Relaxed structures: La2CoO4

Biaxial strain was applied to La2CoO4 in the (001) plane. Positive strain is tensile. The atoms and the rest of the lattice relaxed, so that the only stress is the imposed one.

La2CoO4 (I4/mmm), -1% biaxial strain in the (001) plane, spin-polarized, relaxed in PBEsol (VASP):
{"group": "I4/mmm", "cell": {"a": 3.729, "c": 12.771}, "sites": [["Co", "2a", 0, 0, 0], ["La", "4e", 0, 0, 0.3629], ["O", "4c", 0, 0.5, 0], ["O", "4e", 0, 0, 0.1778]]}

La2CoO4 (I4/mmm), +1% biaxial strain in the (001) plane, spin-polarized, relaxed in PBEsol (VASP):
{"group": "I4/mmm", "cell": {"a": 3.805, "c": 12.56}, "sites": [["Co", "2a", 0, 0, 0], ["La", "4e", 0, 0, 0.3632], ["O", "4c", 0, 0.5, 0], ["O", "4e", 0, 0, 0.1778]]}

La2CoO4 (I4/mmm), +2% biaxial strain in the (001) plane, spin-polarized, relaxed in PBEsol (VASP):
{"group": "I4/mmm", "cell": {"a": 3.842, "c": 12.458}, "sites": [["Co", "2a", 0, 0, 0], ["La", "4e", 0, 0, 0.3634], ["O", "4c", 0, 0.5, 0], ["O", "4e", 0, 0, 0.1778]]}

La2CoO4 (I4/mmm), +2% biaxial strain in the (001) plane, other dimensions held, spin-polarized, relaxed in PBEsol (VASP):
{"group": "I4/mmm", "cell": {"a": 3.842, "c": 12.663}, "sites": [["Co", "2a", 0, 0, 0], ["La", "4e", 0, 0, 0.3633], ["O", "4c", 0, 0.5, 0], ["O", "4e", 0, 0, 0.1787]]}
